Crystal record: NbRhNi (Amm2)

The starting structure is a calculated one from the Alexandria database (agm002113449).

How was it computed?
The geometry is from r2SCAN (our DFT code, 500 eV cutoff) under symmetry constraints. Values from PBEsol (our DFT code), the machine-learned potential MACE-MPA-0 and the hybrid HSE06 (our DFT code) follow a separate relaxation.

Computing times, on virtual CPUs of a shared AMD EPYC server
Method | k-points | One run
r2SCAN (our DFT code) | 10×11×11 | 85 s on 2 CPUs
r2SCAN (VASP) | 10×11×11 | not given
PBEsol (our DFT code) | 10×11×11 | 1.9 min on 1 CPU
r2SCAN+rVV10 (our DFT code) | 10×11×11 | 1.7 min on 1 CPU
HSE06 (our DFT code) | 10×10×10 | 2.5 min on 12 CPUs
MACE-MPA-0 | n/a | under 1 s on 1 CPU
PBEsol+DMFT (w2dynamics) | 10×10×10 | not given
One run is the wall time to compute the 6-atom cell from scratch, at fixed geometry with those k-points, plus any analysis of its bands, orbitals and charges, which differs between methods. DMFT's k-points and times are for primitive cells, which can have fewer atoms, and one run covers its bands and all the iterations of its loop.

The properties listed below are for a state with no moment on Ni. HSE06 tends to make a metal's bands too wide and its moments too large, so a GGA is often nearer to measurement. The density of states is a broadened average over interpolated bands, and can be 20% or more from the value at the Fermi level itself.

Where are the atoms?
The crystal is orthorhombic (Amm2). Its primitive cell in POSCAR format:
NbRhNi
1.0
3.8937 0 0
0 1.7943 6.0244
0 -1.7943 6.0244
Ni Nb Rh
2 2 2
Direct
0 0.6544 0.6544
0.5 0.475 0.475
0 0.0001 0.0001
0.5 0.8033 0.8033
0 0.3236 0.3236
0.5 0.1436 0.1436

What is known of its stability?
At 0 K, PBEsol finds no imaginary vibration at the zone centre.

What does the calculation predict?
Property | r2SCAN | PBEsol | MACE-MPA-0 | HSE06
Formation energy (eV/atom) | −0.365 | −0.364 | −0.342 | −0.425
Bulk modulus (GPa) | n/a | 237 | 207 | n/a
Density of states within 0.4 eV of E_F (states/eV per atom) | 0.67 | 0.72 | n/a | 0.40
Shear modulus (GPa) | n/a | 75 | 71 | n/a